NbCo3Ni2 (P4/mmm)

NbCo3Ni2 was derived from NbCo3Al2 (P4/mmm) by replacing Al by Ge, then replacing Ge by Ni.

The geometry is from PBEsol (VASP, 500 eV cutoff) under symmetry constraints. Single-point runs followed with MS2 (GPAW). Values from the machine-learned potential MACE-MPA-0 follow a separate relaxation.

Computing times, on virtual CPUs of a shared AMD EPYC server
Method | k-points | One run
PBEsol (VASP) | 14×14×4 | not given
MS2 (GPAW) | 14×14×4 | 24 min on 8 CPUs
MACE-MPA-0 | n/a | under 1 s on 1 CPU
PBEsol+DMFT (w2dynamics) | 20×20×6 | not given
One run is the wall time to compute the 6-atom cell from scratch, at fixed geometry with those k-points, plus any analysis of its bands, orbitals and charges, which differs between methods. DMFT's k-points and times are for primitive cells, which can have fewer atoms, and one run covers its bands and all the iterations of its loop.

The cell's proportions changed by 25% as it relaxed. The anisotropy is the energy with the spins across an axis, as a mean over such directions, less that with them along it. Here that axis is the crystal's main axis of symmetry. It is the spin-orbit part alone, with no dipolar or shape energy, for a perfectly ordered crystal at 0 K, from the magnetic force theorem on a finer k-mesh than the one listed (in the first method, 25×25×6). In tests on 17 metals, PBEsol gave the measured sign for 16, but came within a factor of two for only 10. Bulk NbCo3Ni2 was computed with parallel spins. At its relaxed geometry under PBEsol, the lower of two antiparallel starts ends within 15 meV per magnetic atom, so the true order is left open.

The crystal is tetragonal (P4/mmm). Its primitive cell in extended XYZ format, in Å:
6
Lattice="2.5656 0 0 0 2.5656 0 0 0 10.5225" pbc="T T T"
Ni 0 0 3.612
Ni 0 0 6.911
Co 1.283 1.283 5.261
Co 1.283 1.283 2.006
Co 1.283 1.283 8.517
Nb 0 0 0

Property | PBEsol | MACE-MPA-0 | MS2
Formation energy (eV/atom) | 0.082 | 0.094 | n/a
Spin moment per atom (μB) | 0.89 | n/a | 0.97
Volume per atom (Å³) | 11.54 | 12.20 | n/a
Magnetocrystalline anisotropy (positive for an easy axis), in meV/atom | 0.027 | n/a | n/a

It has no band gap in PBEsol, and the states at the Fermi level are mainly Co d and Ni d. Dynamical mean-field theory (PBEsol+DMFT in w2dynamics; U = 7.3 eV and J = 0.88 eV on Co d; U = 3 eV and J = 0.48 eV on Nb d; U = 8.5 eV and J = 0.93 eV on Ni d) describes the paramagnet at 600 K. Such results depend on U and J. The paramagnet is a metal whose quasiparticles are damped, so its mass enhancement is rough. It has a mass enhancement of 2.5 and unscreened d moments of up to 1.3 μB.

At 0 K, PBEsol finds no imaginary vibration at the zone centre. In PBEsol it is unstable against its elements.